K2HgF4 (I4/mmm)

K2HgF4 was derived from Cs2CuF4 (I4/mmm) by replacing Cu by Hg, then replacing Cs by K.

How was it computed?
The geometry is from PBEsol (VASP, 520 eV cutoff) under symmetry constraints. Single-point runs followed with the hybrid PBE0@PBE (GPAW). Values from the machine-learned potential SevenNet-0+D3(BJ) follow a separate relaxation.

Computing times, on virtual CPUs of a shared server
Method | k-points | One run
PBEsol (VASP) | 5×5×5 | not given
r2SCAN (Quantum ESPRESSO) | 5×5×5 | 3.6 min on 4 CPUs
PBE0@PBE (GPAW) | 3×3×3 | not given
SevenNet-0+D3(BJ) | n/a | under 1 s on 1 CPU
One run is the wall time to compute the 7-atom cell from scratch, at fixed geometry with those k-points, plus any analysis of its bands, orbitals and charges, which differs between methods.

A machine-learned potential finds that this structure, once disturbed, distorts and gains at least 27 meV per atom. The PBE0@PBE k-mesh misses a band edge, which was reached by a step of 0.41 eV along the PBEsol bands. Spin-orbit coupling is left out of the properties listed below, though the crystal holds Hg.

What does the calculation predict?
Property | Method and value
Band gap (eV) | PBEsol gives 1.83, PBE0@PBE gives 4.48
Formation energy (eV/atom) | PBEsol gives −2.161, SevenNet-0+D3(BJ) gives −2.202
Volume per atom (Å³) | PBEsol gives 19.53, SevenNet-0+D3(BJ) gives 19.90
Harmonic-mean electron mass (m_e) | PBEsol gives 0.679
Harmonic-mean hole mass (m_e) | PBEsol gives 0.85
Long-wavelength refractive index | PBEsol gives 1.58

In PBEsol the gap is indirect; the valence edge is mainly F p and Hg d; the conduction edge is mainly Hg s and F p.

What is known of its stability?
At 0 K, PBEsol finds it unstable, with imaginary vibration at the zone centre (down to 66i cm⁻¹).

Where are the atoms?
The crystal is tetragonal (I4/mmm). Its primitive cell in POSCAR format:
K2HgF4
1.0
-4.5814 0 0
0 4.5814 0
2.2907 -2.2907 -6.5145
F Hg K
4 1 2
Direct
0.8294 0.8294 0.6587
0.1706 0.1706 0.3413
0 0.5 0
0.5 0 0
0 0 0
0.6382 0.6382 0.2764
0.3618 0.3618 0.7236